Relaxed structures: Ba2CaTaO6

In Ba2CaTaO6, every O atom was replaced by S or Se. Each began in the structure of Ba2CaTaO6, and the atoms and the lattice relaxed within its symmetry.

Ba2CaTaO6 (C2/m), relaxed in r2SCAN+D3(BJ)-ATM (our DFT code):
{"group": "C2/m", "cell": {"a": 10.378, "b": 5.982, "c": 6.026, "beta": 125.37}, "sites": [["Ba", "4i", 0.2497, 0, 0.7481], ["Ca", "2a", 0, 0, 0], ["O", "4i", 0.232, 0.5, 0.7786], ["O", "8j", 0.0242, 0.2664, 0.293], ["Ta", "2d", 0, 0.5, 0.5]]}

Ba2CaTaO6 (C2/m), relaxed in OFR2 (VASP):
{"group": "C2/m", "cell": {"a": 10.335, "b": 5.953, "c": 6.023, "beta": 125.33}, "sites": [["Ba", "4i", 0.2493, 0, 0.746], ["Ca", "2a", 0, 0, 0], ["O", "4i", 0.2319, 0.5, 0.7917], ["O", "8j", 0.0319, 0.2653, 0.301], ["Ta", "2d", 0, 0.5, 0.5]]}

Ba2CaTaS6 (C2/m), unstable to distortion according to a learned potential, relaxed in r2SCAN+D3(BJ)-ATM (our DFT code):
{"group": "C2/m", "cell": {"a": 12.301, "b": 6.855, "c": 7.394, "beta": 125.17}, "sites": [["Ba", "4i", 0.245, 0, 0.7452], ["Ca", "2a", 0, 0, 0], ["S", "4i", 0.234, 0.5, 0.8101], ["S", "8j", 0.0428, 0.2564, 0.3113], ["Ta", "2d", 0, 0.5, 0.5]]}

Ba2CaTaS6 (C2/m), unstable to distortion according to a learned potential, relaxed in OFR2 (VASP):
{"group": "C2/m", "cell": {"a": 12.204, "b": 6.713, "c": 7.441, "beta": 124.96}, "sites": [["Ba", "4i", 0.2427, 0, 0.7449], ["Ca", "2a", 0, 0, 0], ["S", "4i", 0.2332, 0.5, 0.8148], ["S", "8j", 0.0477, 0.2535, 0.3172], ["Ta", "2d", 0, 0.5, 0.5]]}

Ba2CaTaS6 (C2/m), unstable to distortion according to a learned potential, relaxed in HSE06 (our DFT code):
{"group": "C2/m", "cell": {"a": 12.517, "b": 6.654, "c": 7.584, "beta": 125.82}, "sites": [["Ba", "4i", 0.2427, 0, 0.7511], ["Ca", "2a", 0, 0, 0], ["S", "4i", 0.2325, 0.5, 0.8118], ["S", "8j", 0.0455, 0.2529, 0.3182], ["Ta", "2d", 0, 0.5, 0.5]]}

Ba2CaTaSe6 (C2/m), unstable to distortion according to a learned potential, relaxed in r2SCAN+D3(BJ)-ATM (our DFT code):
{"group": "C2/m", "cell": {"a": 12.894, "b": 6.897, "c": 7.932, "beta": 125.47}, "sites": [["Ba", "4i", 0.2424, 0, 0.7508], ["Ca", "2a", 0, 0, 0], ["Se", "4i", 0.2344, 0.5, 0.8191], ["Se", "8j", 0.0506, 0.2507, 0.3209], ["Ta", "2d", 0, 0.5, 0.5]]}

Ba2CaTaSe6 (C2/m), unstable to distortion according to a learned potential, relaxed in OFR2 (VASP):
{"group": "C2/m", "cell": {"a": 12.751, "b": 6.812, "c": 7.923, "beta": 125.11}, "sites": [["Ba", "4i", 0.2398, 0, 0.749], ["Ca", "2a", 0, 0, 0], ["Se", "4i", 0.2339, 0.5, 0.8208], ["Se", "8j", 0.0537, 0.2486, 0.324], ["Ta", "2d", 0, 0.5, 0.5]]}

Ba2CaTaSe6 (C2/m), unstable to distortion according to a learned potential, relaxed in HSE06 (our DFT code):
{"group": "C2/m", "cell": {"a": 13.018, "b": 6.837, "c": 8.023, "beta": 125.52}, "sites": [["Ba", "4i", 0.2389, 0, 0.751], ["Ca", "2a", 0, 0, 0], ["Se", "4i", 0.2332, 0.5, 0.8173], ["Se", "8j", 0.0507, 0.2493, 0.3236], ["Ta", "2d", 0, 0.5, 0.5]]}
